Relaxed structures: ZrSn3Se8

Sheets with different numbers of (0001) layers were taken from layered ZrSn3Se8, stacked as in the bulk. Each sheet stands free in vacuum, and its atoms and in-plane lattice relaxed.

A sheet of ZrSn3Se8 (P-3m1), 1 layer, relaxed in PBE+D3(BJ) (GPAW):
12
Lattice="7.6133 0 0 -3.8067 6.5933 0 0 0 16.2185" pbc="T T F"
Se 1.886 1.089 6.494
Se 5.727 1.089 6.494
Se 0 4.396 6.52
Se 3.807 4.415 6.494
Zr 0 0 8.109
Sn 3.807 0 8.109
Sn -1.903 3.297 8.109
Sn 1.903 3.297 8.109
Se 0 2.178 9.724
Se 3.807 2.198 9.699
Se -1.92 5.504 9.724
Se 1.92 5.504 9.724

A sheet of ZrSn3Se8 (P-3m1), 1 layer, relaxed in optB88-vdW (CP2K):
12
Lattice="7.7718 0 0 -3.8859 6.7305 0 0 0 16.2185" pbc="T T F"
Se 1.913 1.104 6.483
Se 5.859 1.104 6.483
Se 0 4.487 6.502
Se 3.886 4.522 6.483
Zr 0 0 8.109
Sn 3.886 0 8.109
Sn -1.943 3.365 8.109
Sn 1.943 3.365 8.109
Se 0 2.209 9.735
Se 3.886 2.244 9.716
Se -1.973 5.626 9.735
Se 1.973 5.626 9.735

A sheet of ZrSn3Se8 (P-3m1), 2 layers, relaxed in PBE+D3(BJ) (GPAW):
24
Lattice="7.622 0 0 -3.811 6.6009 0 0 0 22.215" pbc="T T F"
Se 1.848 1.067 6.476
Se 5.774 1.067 6.476
Se 0 4.401 6.485
Se 3.811 4.468 6.476
Sn 3.811 0.023 8.036
Sn 1.925 3.289 8.036
Sn 5.697 3.289 8.036
Zr 0 0 8.225
Se 0 2.217 9.701
Se 3.811 2.2 9.65
Se -1.891 5.493 9.701
Se 1.891 5.493 9.701
Se 1.92 1.108 12.514
Se 5.702 1.108 12.514
Se 3.811 4.384 12.514
Se 0 4.401 12.565
Zr 0 0 13.99
Sn -1.886 3.312 14.179
Sn 1.886 3.312 14.179
Sn 0 6.578 14.179
Se 0 2.133 15.738
Se 3.811 2.2 15.73
Se -1.963 5.534 15.738
Se 1.963 5.534 15.738

A sheet of ZrSn3Se8 (P-3m1), 2 layers, relaxed in optB88-vdW (CP2K):
24
Lattice="7.7994 0 0 -3.8997 6.7545 0 0 0 22.215" pbc="T T F"
Se 1.866 1.077 6.391
Se 5.933 1.077 6.391
Se 0 4.503 6.373
Se 3.9 4.6 6.391
Sn 3.9 0.032 7.928
Sn 1.978 3.361 7.928
Sn 5.822 3.361 7.928
Zr 0 0 8.217
Se 0 2.266 9.632
Se 3.9 2.251 9.578
Se -1.937 5.621 9.632
Se 1.937 5.621 9.632
Se 1.963 1.133 12.583
Se 5.837 1.133 12.583
Se 0 4.503 12.637
Se 3.9 4.488 12.583
Zr 0 0 13.998
Sn -1.922 3.393 14.287
Sn 1.922 3.393 14.287
Sn 0 6.722 14.287
Se 0 2.155 15.824
Se 3.9 2.251 15.842
Se -2.034 5.677 15.824
Se 2.034 5.677 15.824
